Trigonal AuZn3SbO6 from first principles

AuZn3SbO6 was built from CuZn3SbO6 (R-3c; itself made from AgHg3SbO6 by substitution) by replacing Cu by Li, then replacing Li by Au.

How was it computed?
Structure relaxed by PBEsol in the program Quantum ESPRESSO. Also run on that structure: the hybrid HSE06@PBE (GPAW) and r2SCAN (VASP). Relaxed separately: the machine-learned potential SevenNet-l3i5.

Computing times, on virtual CPUs of a shared server
Method | k-points | One run
PBEsol (Quantum ESPRESSO) | 3×3×3 | 2.6 min on 6 CPUs
r2SCAN (VASP) | 3×3×3 | not given
HSE06@PBE (GPAW) | 2×2×2 | not given
SevenNet-l3i5 | n/a | 2.3 s on 1 CPU
One run is the wall time to compute the 22-atom cell from scratch, at fixed geometry with those k-points, plus any analysis of its bands, orbitals and charges, which differs between methods.

A machine-learned potential finds that this structure, once disturbed, distorts and gains at least 106 meV per atom.

Where are the atoms?
Trigonal, R-3c (No. 167, hexagonal axes), with a = 8.857 Å, c = 12.187 Å
O 36f (0.2132, 0.1222, 0.0939)
Au 6a (0, 0, 1/4)
Zn 18e (0, 0.7073, 1/4)
Sb 6b (0, 0, 0)

Sb has 6 O at 2.00 Å.

What does the calculation predict?
Property | Method and value
Band gap (eV) | PBEsol gives 0.04, HSE06@PBE gives 1.07, r2SCAN gives 0.37
Formation energy (eV/atom) | PBEsol gives −0.980, SevenNet-l3i5 gives −0.978
Volume per atom (Å³) | PBEsol gives 12.54, SevenNet-l3i5 gives 13.19
Harmonic-mean electron mass (m_e) | r2SCAN gives 0.301

The PBEsol gap is so narrow that the bands may be crossed or inverted.

What is known of its stability?
At 0 K, SevenNet-l3i5 finds it unstable, with imaginary vibration at the zone centre (down to 94i cm⁻¹).